Relaxed structures: IrRh2Al3

In IrRh2Al3, one Al atom in 12 (next to 2 Ir and 6 Rh) was replaced by Ge, Cd or Sn. All runs used one cell of 24 atoms, in which the atoms and the lattice relaxed.

IrRh2Al3 (C2/m), relaxed in LDA (VASP):
{"group": "C2/m", "cell": {"a": 4.185, "b": 12.569, "c": 2.964, "beta": 90.11}, "sites": [["Al", "2b", 0, 0.5, 0], ["Al", "4g", 0, 0.1677, 0], ["Ir", "2c", 0, 0, 0.5], ["Rh", "4h", 0, 0.3331, 0.5]]}

Ge substituting for Al (next to 2 Ir and 6 Rh) in IrRh2Al3 (C2/m), 1 in 12, relaxed in LDA (VASP):
24
Lattice="2.1007 -6.3038 2.9629 2.1007 6.3038 2.9629 -4.193 0 5.9198" pbc="T T T"
Ir 0.002 -0.001 1.48
Al 2.077 -4.212 2.96
Al 0.002 -2.116 2.961
Al -2.078 0.028 2.962
Al 2.082 0.028 2.96
Al 0.002 2.123 2.961
Al 2.101 4.187 2.999
Rh 0.002 -4.201 4.443
Rh 2.12 -2.101 4.433
Ir 0.002 -0.001 4.443
Rh 2.103 2.103 4.443
Rh -0.015 4.202 4.453
Al 0.004 -2.117 5.886
Al -2.094 -0.001 5.921
Al 2.103 -0.007 5.924
Al 0.028 2.092 5.926
Rh 0.004 -4.188 7.414
Rh -2.074 -2.101 7.412
Ir 0.005 -0.013 7.414
Rh -2.092 2.116 7.391
Rh -0.014 4.203 7.393
Ge 0.006 -2.127 8.884
Al 0.006 2.118 8.884
Ir 0.008 -0.013 10.355

Cd substituting for Al (next to 2 Ir and 6 Rh) in IrRh2Al3 (C2/m), 1 in 12, relaxed in LDA (VASP):
24
Lattice="2.1065 -6.3207 2.9783 2.1065 6.3207 2.9783 -4.2201 0 5.9617" pbc="T T T"
Ir -0.006 0.005 1.497
Al 2.108 -4.189 2.988
Al -0.002 -2.117 2.98
Al 2.112 -0.016 2.989
Al -0.002 2.108 2.98
Rh 0.066 4.21 4.429
Rh 0.003 -4.211 4.461
Rh 2.037 -2.111 4.508
Ir 0.002 0.005 4.462
Rh 2.1 2.109 4.477
Al -0.005 2.132 5.949
Al -0.002 -2.114 5.98
Al -2.112 0.003 5.96
Al 2.105 0.011 5.958
Rh 0.003 -4.274 7.392
Rh -2.181 -2.109 7.412
Ir 0.002 0.062 7.407
Rh -2.12 2.047 7.507
Rh 0.064 4.212 7.488
Cd -0.005 -2.14 8.939
Al 2.098 -0.016 8.926
Al -0.005 2.123 8.939
Al -2.115 4.207 8.919
Ir -0.012 0.062 10.471

Sn substituting for Al (next to 2 Ir and 6 Rh) in IrRh2Al3 (C2/m), 1 in 12, relaxed in LDA (VASP):
24
Lattice="2.1136 -6.3477 2.9796 2.1136 6.3477 2.9796 -4.2198 0 5.954" pbc="T T T"
Ir 0 0.003 1.49
Al 2.081 -4.233 2.99
Al 0.002 -2.127 2.978
Al -2.087 0.015 2.966
Al 2.091 0.015 2.991
Al 0.002 2.124 2.978
Al 2.114 4.22 3.003
Rh 0.038 4.232 4.446
Rh 0.002 -4.231 4.465
Rh 2.079 -2.116 4.49
Ir 0.004 0.003 4.467
Rh 2.115 2.117 4.472
Al 0.004 -2.127 5.933
Al 0.036 2.114 5.946
Al -2.108 0.002 5.955
Al 2.115 0.006 5.958
Rh 0.006 -4.271 7.415
Rh -2.142 -2.113 7.424
Ir 0.007 0.037 7.424
Rh -2.109 2.077 7.476
Rh 0.039 4.235 7.466
Sn 0.006 -2.151 8.935
Al 0.006 2.134 8.935
Ir 0.004 0.037 10.445
